Trigonal Y3Sc2InP6 from first principles

This crystal was built from Y3Sc2InN6 (P3m1; itself made from ScN by substitution) by replacing N by P.

How was it computed?
r2SCAN: meta-GGA DFT (our DFT code), gave the structure
PBEsol: plane-wave DFT (our DFT code), relaxed for itself
PET-OMAD-S: machine-learned potential, relaxed for itself
LDA: plane-wave DFT (VASP), at the r2SCAN geometry

Computing times, on virtual CPUs of a shared Intel Xeon (Granite Rapids) server
Method | k-points | One run
r2SCAN (our DFT code) | 10×10×2 | 2.8 min on 1 CPU
PBEsol (our DFT code) | 10×10×2 | 2.9 min on 1 CPU
LDA (VASP) | 10×10×2 | not given
r2SCAN+SOC (our DFT code) | 10×10×2 | 12 min on 2 CPUs
HSE06 (VASP) | 6×6×1 | not given
PET-OMAD-S | n/a | under 1 s on 1 CPU
One run is the wall time to compute the 12-atom cell from scratch, at fixed geometry with those k-points, plus any analysis of its bands, orbitals and charges, which differs between methods.

The formation energy's elemental references include orthorhombic P. The density of states is a broadened average over interpolated bands, and can be 20% or more from the value at the Fermi level itself.

Where are the atoms?
The crystal is trigonal (P3m1). Its primitive cell in fractional coordinates:
a, b, c = 3.922, 3.922, 19.108 Å; α, β, γ = 90°, 90°, 120°
P 0.6667 0.3333 0.0742
P 0 0 0.2493
P 0.3333 0.6667 0.4243
P 0.6667 0.3333 0.5796
P 0 0 0.7554
P 0.3333 0.6667 0.9181
Sc 0 0 0.9968
Sc 0 0 0.5014
Y 0.3333 0.6667 0.1622
Y 0.6667 0.3333 0.3365
Y 0.3333 0.6667 0.6667
In 0.6667 0.3333 0.8354

What does the calculation predict?
Property | r2SCAN | PBEsol | PET-OMAD-S | LDA
Formation energy (eV/atom) | −1.477 | −1.306 | −1.308 | n/a
Volume per atom (Å³) | 21.21 | 20.45 | 20.49 | n/a
Bulk modulus (GPa) | 93 | 94 | 89 | n/a
Density of states within 0.4 eV of E_F (states/eV per atom) | 0.12 | 0.18 | n/a | 0.18
Shear modulus (GPa) | 54 | 50 | 44 | n/a
Debye temperature from elasticity (K) | 424 | 408 | 383 | n/a

It has no band gap in r2SCAN, and the states at the Fermi level are mainly P p and Y d.

What is known of its stability?
At 0 K, PET-OMAD-S finds no imaginary vibration in a supercell of 48 atoms.